SnHg2SeTe2 (P3m1)

This crystal was built from SnGe2SeTe2 (P3m1; itself made from GeTe by substitution) by replacing Ge by Hg.

The geometry is from rev-vdW-DF2 (VASP, 500 eV cutoff) under symmetry constraints.

Computing times, on virtual CPUs of a shared server
Method | k-points | Work | Runs | Total CPU time
rev-vdW-DF2 (VASP) | 9×9×3 or 10×10×3 | 6 cells of 6 atoms, relaxed | 55 | 2.1 h
r2SCAN+rVV10 (VASP) | 9×9×3 or 10×10×3 | 6 cells of 6 atoms, fixed geometry | 28 | 2.5 h
This crystal was computed as one of a series. A total includes any relaxation, mostly from another method's geometry, and further runs for band edges, spin states, other properties or references, whose cells and meshes can differ.

The density of states is a broadened average over interpolated bands, and can be 20% or more from the value at the Fermi level itself.

data_SnHg2SeTe2
_symmetry_space_group_name_H-M 'P3m1'
_symmetry_Int_Tables_number 156
_cell_length_a 4.311
_cell_length_b 4.311
_cell_length_c 10.367
_cell_angle_alpha 90
_cell_angle_beta 90
_cell_angle_gamma 120
loop_
_atom_site_label
_atom_site_fract_x
_atom_site_fract_y
_atom_site_fract_z
Hg1 0.6667 0.3333 0.3185
Hg2 0.3333 0.6667 0.6482
Se1 0.3333 0.6667 0.158
Sn1 0 0 0.0036
Te1 0 0 0.4831
Te2 0.6667 0.3333 0.8257

Formation energy (eV/atom): rev-vdW-DF2 gives −0.168
Volume per atom (Å³): rev-vdW-DF2 gives 27.80
Density of states at E_F (states/eV per atom): rev-vdW-DF2 gives 0.28

It has no band gap in rev-vdW-DF2.